Relaxed structures: Cd5Hg3Te8

Biaxial strain was applied to Cd5Hg3Te8 in the (010) plane. Positive strain is tensile. Indices refer to the conventional cell of the ordered crystal (Pm). On the hexagonal axes of the simpler crystal in which Cd and Hg aren't told apart, (010) is of the type {11-20}. The atoms and the rest of the lattice relaxed, so that the only stress is the imposed one.

Cd5Hg3Te8 (Pm), relaxed in LDA (VASP):
{"group": "Pm", "cell": {"a": 7.857, "b": 4.553, "c": 14.913, "beta": 90.04}, "sites": [["Cd", "1a", 0.3337, 0, 0.9996], ["Cd", "1a", 0.6662, 0, 0.7505], ["Cd", "1a", 0.6666, 0, 0.2494], ["Cd", "1b", 0.1661, 0.5, 0.7504], ["Cd", "1b", 0.8331, 0.5, 0.9997], ["Hg", "1a", 0.3341, 0, 0.5], ["Hg", "1b", 0.1663, 0.5, 0.2493], ["Hg", "1b", 0.834, 0.5, 0.4997], ["Te", "1a", 0.3325, 0, 0.8126], ["Te", "1a", 0.3335, 0, 0.3126], ["Te", "1a", 0.6673, 0, 0.0624], ["Te", "1a", 0.6678, 0, 0.5636], ["Te", "1b", 0.1672, 0.5, 0.0616], ["Te", "1b", 0.1674, 0.5, 0.5635], ["Te", "1b", 0.8316, 0.5, 0.3123], ["Te", "1b", 0.8324, 0.5, 0.8128]]}

Cd5Hg3Te8 (Pm), -3% biaxial strain in the (010) plane, relaxed in LDA (VASP):
{"group": "Pm", "cell": {"a": 7.621, "b": 4.713, "c": 14.466, "beta": 90.04}, "sites": [["Cd", "1a", 0.3442, 0, 0.0015], ["Cd", "1a", 0.6528, 0, 0.2508], ["Cd", "1a", 0.6579, 0, 0.7523], ["Cd", "1b", 0.1583, 0.5, 0.7521], ["Cd", "1b", 0.8429, 0.5, 0.0009], ["Hg", "1a", 0.3469, 0, 0.5007], ["Hg", "1b", 0.1507, 0.5, 0.2505], ["Hg", "1b", 0.847, 0.5, 0.5016], ["Te", "1a", 0.3103, 0, 0.3105], ["Te", "1a", 0.315, 0, 0.8114], ["Te", "1a", 0.6872, 0, 0.0611], ["Te", "1a", 0.6886, 0, 0.5624], ["Te", "1b", 0.1864, 0.5, 0.0598], ["Te", "1b", 0.189, 0.5, 0.5621], ["Te", "1b", 0.8076, 0.5, 0.3112], ["Te", "1b", 0.8151, 0.5, 0.811]]}

Cd5Hg3Te8 (Pm), -1.5% biaxial strain in the (010) plane, relaxed in LDA (VASP):
{"group": "Pm", "cell": {"a": 7.739, "b": 4.629, "c": 14.69, "beta": 90.04}, "sites": [["Cd", "1a", 0.3365, 0, 0.0004], ["Cd", "1a", 0.6635, 0, 0.25], ["Cd", "1a", 0.6635, 0, 0.7515], ["Cd", "1b", 0.1634, 0.5, 0.7513], ["Cd", "1b", 0.8357, 0.5, 0.0004], ["Hg", "1a", 0.3375, 0, 0.5009], ["Hg", "1b", 0.1631, 0.5, 0.25], ["Hg", "1b", 0.8374, 0.5, 0.5006], ["Te", "1a", 0.3252, 0, 0.8118], ["Te", "1a", 0.3259, 0, 0.3117], ["Te", "1a", 0.6746, 0, 0.0616], ["Te", "1a", 0.6755, 0, 0.563], ["Te", "1b", 0.1744, 0.5, 0.0606], ["Te", "1b", 0.1751, 0.5, 0.5628], ["Te", "1b", 0.8237, 0.5, 0.3114], ["Te", "1b", 0.8252, 0.5, 0.8119]]}

Cd5Hg3Te8 (Pm), +1.5% biaxial strain in the (010) plane, relaxed in LDA (VASP):
{"group": "Pm", "cell": {"a": 7.975, "b": 4.483, "c": 15.137, "beta": 90.04}, "sites": [["Cd", "1a", 0.3335, 0, 0.9989], ["Cd", "1a", 0.6665, 0, 0.7497], ["Cd", "1a", 0.6668, 0, 0.2488], ["Cd", "1b", 0.1663, 0.5, 0.7496], ["Cd", "1b", 0.8327, 0.5, 0.999], ["Hg", "1a", 0.334, 0, 0.499], ["Hg", "1b", 0.1662, 0.5, 0.2483], ["Hg", "1b", 0.8341, 0.5, 0.499], ["Te", "1a", 0.3369, 0, 0.8135], ["Te", "1a", 0.3379, 0, 0.3134], ["Te", "1a", 0.6628, 0, 0.0633], ["Te", "1a", 0.6633, 0, 0.5642], ["Te", "1b", 0.1627, 0.5, 0.0624], ["Te", "1b", 0.1632, 0.5, 0.5641], ["Te", "1b", 0.8364, 0.5, 0.3132], ["Te", "1b", 0.8369, 0.5, 0.8136]]}

Cd5Hg3Te8 (Pm), +3% biaxial strain in the (010) plane, relaxed in LDA (VASP):
{"group": "Pm", "cell": {"a": 8.093, "b": 4.421, "c": 15.361, "beta": 90.04}, "sites": [["Cd", "1a", 0.3336, 0, 0.9984], ["Cd", "1a", 0.6661, 0, 0.749], ["Cd", "1a", 0.6668, 0, 0.2482], ["Cd", "1b", 0.1659, 0.5, 0.749], ["Cd", "1b", 0.8328, 0.5, 0.9984], ["Hg", "1a", 0.3344, 0, 0.4982], ["Hg", "1b", 0.166, 0.5, 0.2477], ["Hg", "1b", 0.8346, 0.5, 0.4983], ["Te", "1a", 0.3401, 0, 0.8141], ["Te", "1a", 0.3415, 0, 0.314], ["Te", "1a", 0.6593, 0, 0.064], ["Te", "1a", 0.6598, 0, 0.5647], ["Te", "1b", 0.1592, 0.5, 0.0632], ["Te", "1b", 0.1598, 0.5, 0.5646], ["Te", "1b", 0.84, 0.5, 0.8142], ["Te", "1b", 0.8401, 0.5, 0.3139]]}

Cd5Hg3Te8 (Pm), +3% biaxial strain in the (010) plane, other dimensions held, relaxed in LDA (VASP):
{"group": "Pm", "cell": {"a": 8.093, "b": 4.553, "c": 15.361, "beta": 90.04}, "sites": [["Cd", "1a", 0.3334, 0, 0.9991], ["Cd", "1a", 0.6663, 0, 0.7498], ["Cd", "1a", 0.6668, 0, 0.2489], ["Cd", "1b", 0.1662, 0.5, 0.7497], ["Cd", "1b", 0.833, 0.5, 0.9991], ["Hg", "1a", 0.3341, 0, 0.4992], ["Hg", "1b", 0.1662, 0.5, 0.2487], ["Hg", "1b", 0.8341, 0.5, 0.4992], ["Te", "1a", 0.3363, 0, 0.8133], ["Te", "1a", 0.3375, 0, 0.3133], ["Te", "1a", 0.6632, 0, 0.0631], ["Te", "1a", 0.6637, 0, 0.5639], ["Te", "1b", 0.1632, 0.5, 0.0625], ["Te", "1b", 0.1635, 0.5, 0.5638], ["Te", "1b", 0.8361, 0.5, 0.3131], ["Te", "1b", 0.8363, 0.5, 0.8134]]}
